Crystal record: Au2SiTe3 (Cm)

This crystal was derived from Cu2SiTe3 (Cc) by rearranging the Si and Cu atoms into a pattern of space group Cm, then replacing Cu by Au.

Method
PBEsol: plane-wave DFT (GPAW), gave the structure
SevenNet-0: machine-learned potential, relaxed for itself
MGGAC: meta-GGA DFT (VASP), at the PBEsol geometry

Computing times, on virtual CPUs of a shared Intel Xeon server
Method | k-points | One run
PBEsol (GPAW) | 5×5×4 | 2.5 min on 8 CPUs
MGGAC (VASP) | 5×5×4 | not given
HSE06 (VASP) | 3×3×2 | not given
SevenNet-0 | n/a | under 1 s on 1 CPU
One run is the wall time to compute the 12-atom cell from scratch, at fixed geometry with those k-points, plus any analysis of its bands, orbitals and charges, which differs between methods.

A machine-learned potential finds that this structure, once disturbed, distorts and gains at least 6 meV per atom. MGGAC is a meta-GGA whose exchange comes from a model hole and depends on the kinetic energy density alone. The density of states is a broadened average over interpolated bands, and can be 20% or more from the value at the Fermi level itself.

Structure
data_Au2SiTe3
_symmetry_space_group_name_H-M 'Cm'
_symmetry_Int_Tables_number 8
_cell_length_a 7.859
_cell_length_b 12.83
_cell_length_c 7.506
_cell_angle_alpha 90
_cell_angle_beta 111.85
_cell_angle_gamma 90
loop_
_atom_site_label
_atom_site_fract_x
_atom_site_fract_y
_atom_site_fract_z
Si1 0.2251 0.1631 0.9901
Au1 0.2122 0.3316 0.457
Au2 0.2169 0 0.4847
Au3 0.7567 0 0.9926
Te1 0.3513 0.3223 0.8525
Te2 0.3513 0.1632 0.3554
Te3 0.8562 0 0.3705
Te4 0.3665 0 0.8728

Stability
At 0 K, SevenNet-0 finds no imaginary vibration at the zone centre. In PBEsol it is unstable against its elements.

Properties
Formation energy (eV/atom): PBEsol gives 0.071, SevenNet-0 gives −0.077
Volume per atom (Å³): PBEsol gives 29.27, SevenNet-0 gives 30.18
Bulk modulus (GPa): SevenNet-0 gives 36
Density of states within 0.4 eV of E_F (states/eV per atom): PBEsol gives 0.40, MGGAC gives 0.34

It has no band gap in PBEsol, and the states at the Fermi level are mainly Te p and Au d. r2SCAN in the program GPAW has no result, as its relaxation didn't settle in 14 steps.